Relaxed structures: Au3CuAg2

A uniaxial stress strained Au3CuAg2 along [010]. Positive strain is tensile. Indices refer to the conventional cell of the ordered crystal (C2/m). On the tetragonal axes of the simpler crystal in which Ag and Cu aren't told apart, [010] is of the type <110>. The atoms and the rest of the lattice relaxed, so that the only stress is the imposed one.

Au3CuAg2 (C2/m), relaxed in r2SCAN:
{"group": "C2/m", "cell": {"a": 9.108, "b": 3.963, "c": 5.768, "beta": 108.25}, "sites": [["Ag", "4i", 0.1635, 0, 0.3272], ["Au", "2d", 0, 0.5, 0.5], ["Au", "4i", 0.1642, 0, 0.8398], ["Cu", "2b", 0, 0.5, 0]]}

Au3CuAg2 (C2/m), relaxed in HSE06:
{"group": "C2/m", "cell": {"a": 9.273, "b": 3.912, "c": 5.848, "beta": 109.09}, "sites": [["Ag", "4i", 0.1636, 0.5, 0.8261], ["Au", "2a", 0, 0, 0], ["Au", "4i", 0.1638, 0.5, 0.3388], ["Cu", "2c", 0, 0, 0.5]]}

Au3CuAg2 (C2/m), relaxed in HSE12s+SOC:
{"group": "C2/m", "cell": {"a": 9.3, "b": 3.897, "c": 5.852, "beta": 109.46}, "sites": [["Ag", "4i", 0.1634, 0.5, 0.8258], ["Au", "2a", 0, 0, 0], ["Au", "4i", 0.164, 0.5, 0.3384], ["Cu", "2c", 0, 0, 0.5]]}

Au3CuAg2 (C2/m), -1.5% uniaxial strain along [010], relaxed in r2SCAN:
{"group": "C2/m", "cell": {"a": 9.183, "b": 3.901, "c": 5.808, "beta": 108.11}, "sites": [["Ag", "4i", 0.1642, 0, 0.3268], ["Au", "2d", 0, 0.5, 0.5], ["Au", "4i", 0.1623, 0, 0.8403], ["Cu", "2b", 0, 0.5, 0]]}

Au3CuAg2 (C2/m), -1.5% uniaxial strain along [010], relaxed in PBEsol:
{"group": "C2/m", "cell": {"a": 9.063, "b": 3.875, "c": 5.746, "beta": 108.3}, "sites": [["Ag", "4i", 0.1639, 0, 0.3269], ["Au", "2d", 0, 0.5, 0.5], ["Au", "4i", 0.1636, 0, 0.8393], ["Cu", "2b", 0, 0.5, 0]]}

Au3CuAg2 (C2/m), -1.5% uniaxial strain along [010], relaxed in HSE12s+SOC:
{"group": "C2/m", "cell": {"a": 9.353, "b": 3.839, "c": 5.889, "beta": 109.31}, "sites": [["Ag", "4i", 0.1639, 0.5, 0.8254], ["Au", "2a", 0, 0, 0], ["Au", "4i", 0.1628, 0.5, 0.3389], ["Cu", "2c", 0, 0, 0.5]]}

Au3CuAg2 (C2/m), +1.5% uniaxial strain along [010], relaxed in r2SCAN:
{"group": "C2/m", "cell": {"a": 9.038, "b": 4.02, "c": 5.737, "beta": 108.27}, "sites": [["Ag", "4i", 0.1628, 0, 0.3275], ["Au", "2d", 0, 0.5, 0.5], ["Au", "4i", 0.1659, 0, 0.8395], ["Cu", "2b", 0, 0.5, 0]]}

Au3CuAg2 (C2/m), +1.5% uniaxial strain along [010], relaxed in PBEsol:
{"group": "C2/m", "cell": {"a": 8.954, "b": 3.993, "c": 5.671, "beta": 108.71}, "sites": [["Ag", "4i", 0.1625, 0.5, 0.8272], ["Au", "2a", 0, 0, 0], ["Au", "4i", 0.1669, 0.5, 0.3383], ["Cu", "2c", 0, 0, 0.5]]}

Au3CuAg2 (C2/m), +1.5% uniaxial strain along [010], relaxed in HSE12s+SOC:
{"group": "C2/m", "cell": {"a": 9.252, "b": 3.956, "c": 5.815, "beta": 109.72}, "sites": [["Ag", "4i", 0.1629, 0.5, 0.8262], ["Au", "2a", 0, 0, 0], ["Au", "4i", 0.1654, 0.5, 0.3379], ["Cu", "2c", 0, 0, 0.5]]}

Au3CuAg2 (C2/m), +3% uniaxial strain along [010], relaxed in r2SCAN:
{"group": "C2/m", "cell": {"a": 8.964, "b": 4.079, "c": 5.707, "beta": 108.17}, "sites": [["Ag", "4i", 0.1621, 0, 0.3277], ["Au", "2d", 0, 0.5, 0.5], ["Au", "4i", 0.1677, 0, 0.8393], ["Cu", "2b", 0, 0.5, 0]]}

Au3CuAg2 (C2/m), +3% uniaxial strain along [010], relaxed in PBEsol:
{"group": "C2/m", "cell": {"a": 8.902, "b": 4.052, "c": 5.637, "beta": 108.95}, "sites": [["Ag", "4i", 0.1617, 0.5, 0.827], ["Au", "2a", 0, 0, 0], ["Au", "4i", 0.1687, 0.5, 0.3377], ["Cu", "2c", 0, 0, 0.5]]}

Au3CuAg2 (C2/m), +3% uniaxial strain along [010], relaxed in HSE06:
{"group": "C2/m", "cell": {"a": 9.142, "b": 4.029, "c": 5.77, "beta": 109.18}, "sites": [["Ag", "4i", 0.1625, 0.5, 0.8269], ["Au", "2a", 0, 0, 0], ["Au", "4i", 0.1666, 0.5, 0.3381], ["Cu", "2c", 0, 0, 0.5]]}

Au3CuAg2 (C2/m), +3% uniaxial strain along [010], relaxed in HSE12s+SOC:
{"group": "C2/m", "cell": {"a": 9.209, "b": 4.014, "c": 5.772, "beta": 110.22}, "sites": [["Ag", "4i", 0.1622, 0.5, 0.8261], ["Au", "2a", 0, 0, 0], ["Au", "4i", 0.167, 0.5, 0.3372], ["Cu", "2c", 0, 0, 0.5]]}

Au3CuAg2 (C2/m), +3% uniaxial strain along [010], other dimensions held, relaxed in r2SCAN:
{"group": "C2/m", "cell": {"a": 9.111, "b": 4.079, "c": 5.769, "beta": 108.24}, "sites": [["Ag", "4i", 0.1624, 0, 0.3275], ["Au", "2d", 0, 0.5, 0.5], ["Au", "4i", 0.1664, 0, 0.8396], ["Cu", "2b", 0, 0.5, 0]]}

Au3CuAg2 (C2/m), +3% uniaxial strain along [010], other dimensions held, relaxed in PBEsol:
{"group": "C2/m", "cell": {"a": 9.005, "b": 4.052, "c": 5.707, "beta": 108.49}, "sites": [["Ag", "4i", 0.1623, 0.5, 0.8274], ["Au", "2a", 0, 0, 0], ["Au", "4i", 0.1673, 0.5, 0.3385], ["Cu", "2c", 0, 0, 0.5]]}

Au3CuAg2 (C2/m), +3% uniaxial strain along [010], other dimensions held, relaxed in HSE12s+SOC:
{"group": "C2/m", "cell": {"a": 9.301, "b": 4.014, "c": 5.853, "beta": 109.5}, "sites": [["Ag", "4i", 0.1627, 0.5, 0.8264], ["Au", "2a", 0, 0, 0], ["Au", "4i", 0.1656, 0.5, 0.3381], ["Cu", "2c", 0, 0, 0.5]]}
